Cubic YPdGe from first principles

This crystal was modelled from YPdBi (F-43m) by replacing Bi by Ge.

Method
We optimised the atoms and lattice with plane-wave PBE in VASP, keeping the symmetry. For comparison we relaxed it with the machine-learned potential PET-MAD-S 1.6, r2SCAN (VASP) and LDA (GPAW).

Computing times, on virtual CPUs of a shared server
Method | k-points | One run
PBE (VASP) | 9×9×9 | not given
LDA (GPAW) | 9×9×9 | 34 s on 2 CPUs
r2SCAN (VASP) | 9×9×9 | not given
PET-MAD-S 1.6 | n/a | under 1 s on 1 CPU
One run is the wall time to compute the 3-atom cell from scratch, at fixed geometry with those k-points, plus any analysis of its bands, orbitals and charges, which differs between methods.

The density of states is a broadened average over interpolated bands, and can be 20% or more from the value at the Fermi level itself. PBE: This metal's shear constants change too much with the k-mesh or smearing to give. The Fermi velocity is from interpolated bands, which at times puts it 10 to 20% too low.

Structure
{"space_group": "F-43m (No. 216)", "abc_angstrom": [6.43, 6.43, 6.43], "angles": [90, 90, 90], "sites": [["Y", "4b", 0, 0, 0.5], ["Pd", "4c", 0.25, 0.25, 0.25], ["Ge", "4a", 0, 0, 0]]}

Properties
Property | PBE | PET-MAD-S 1.6 | r2SCAN | LDA
Formation energy (eV/atom) | −0.768 | −0.854 | n/a | −0.818
Volume per atom (Å³) | 22.15 | 21.78 | 21.78 | 20.60
Bulk modulus (GPa) | 88 | 92 | 96 | n/a
Density of states at E_F (states/eV per atom) | 1.14 | n/a | 1.01 | 1.19
Highest phonon at Γ (cm⁻¹) | 173 | 179 | 179 | n/a
Mean Fermi velocity (10⁵ m/s) | 2.6 | n/a | 3.0 | 2.4

It has no band gap in PBE, and the states at the Fermi level are mainly Y d, Ge p and Pd d.

Stability
At 0 K, PBE finds no imaginary vibration at the zone centre.